Relaxed structures: GeSi3O8

In GeSi3O8, every Ge atom was replaced by C, Ti, Sn or Hf. Each began in the structure of GeSi3O8, and the atoms and the lattice relaxed within its symmetry.

CSi3O8 (C2), relaxed in PBE (VASP):
{"group": "C2", "cell": {"a": 6.666, "b": 6.66, "c": 6.622, "beta": 90.3}, "sites": [["C", "2b", 0, 0.6905, 0.5], ["O", "4c", 0.0432, 0.1812, 0.2051], ["O", "4c", 0.0453, 0.8082, 0.3322], ["O", "4c", 0.1643, 0.5648, 0.541], ["O", "4c", 0.1912, 0.4471, 0.939], ["Si", "2a", 0, 0.309, 0], ["Si", "4c", 0.1916, 0.9988, 0.2694]]}

TiSi3O8 (C2), relaxed in PBE (VASP):
{"group": "C2", "cell": {"a": 7.426, "b": 7.61, "c": 7.461, "beta": 90.01}, "sites": [["O", "4c", 0.0804, 0.1319, 0.6872], ["O", "4c", 0.1027, 0.6119, 0.1437], ["O", "4c", 0.1498, 0.86, 0.9023], ["O", "4c", 0.18, 0.3965, 0.4107], ["Si", "2a", 0, 0.7371, 0], ["Si", "4c", 0.2363, 0, 0.7621], ["Ti", "2b", 0, 0.2624, 0.5]]}

SnSi3O8 (C2), relaxed in PBE (VASP):
{"group": "C2", "cell": {"a": 7.329, "b": 7.298, "c": 7.339, "beta": 90.43}, "sites": [["O", "4c", 0.05, 0.835, 0.2741], ["O", "4c", 0.0881, 0.1793, 0.1612], ["O", "4c", 0.1554, 0.437, 0.9145], ["O", "4c", 0.2067, 0.5449, 0.5655], ["Si", "2a", 0, 0.3047, 0], ["Si", "4c", 0.1967, 0, 0.2371], ["Sn", "2b", 0, 0.7029, 0.5]]}

HfSi3O8 (C2), relaxed in PBE (VASP):
{"group": "C2", "cell": {"a": 7.545, "b": 7.673, "c": 7.601, "beta": 90.0}, "sites": [["Hf", "2b", 0, 0.2707, 0.5], ["O", "4c", 0.0754, 0.1382, 0.7045], ["O", "4c", 0.1142, 0.601, 0.1294], ["O", "4c", 0.1382, 0.8493, 0.8915], ["O", "4c", 0.1917, 0.4123, 0.4093], ["Si", "2a", 0, 0.7271, 0], ["Si", "4c", 0.2257, 0.0003, 0.7685]]}

SnSi3O8 (C2), held on the lattice of GeSi3O8, relaxed in PBE (VASP):
{"group": "C2", "cell": {"a": 7.206, "b": 7.203, "c": 7.106, "beta": 90.29}, "sites": [["O", "4c", 0.0398, 0.8288, 0.2657], ["O", "4c", 0.0733, 0.1864, 0.1738], ["O", "4c", 0.1657, 0.4486, 0.9271], ["O", "4c", 0.2127, 0.5325, 0.5588], ["Si", "2a", 0, 0.3143, 0], ["Si", "4c", 0.1859, 0.0002, 0.2366], ["Sn", "2b", 0, 0.6928, 0.5]]}
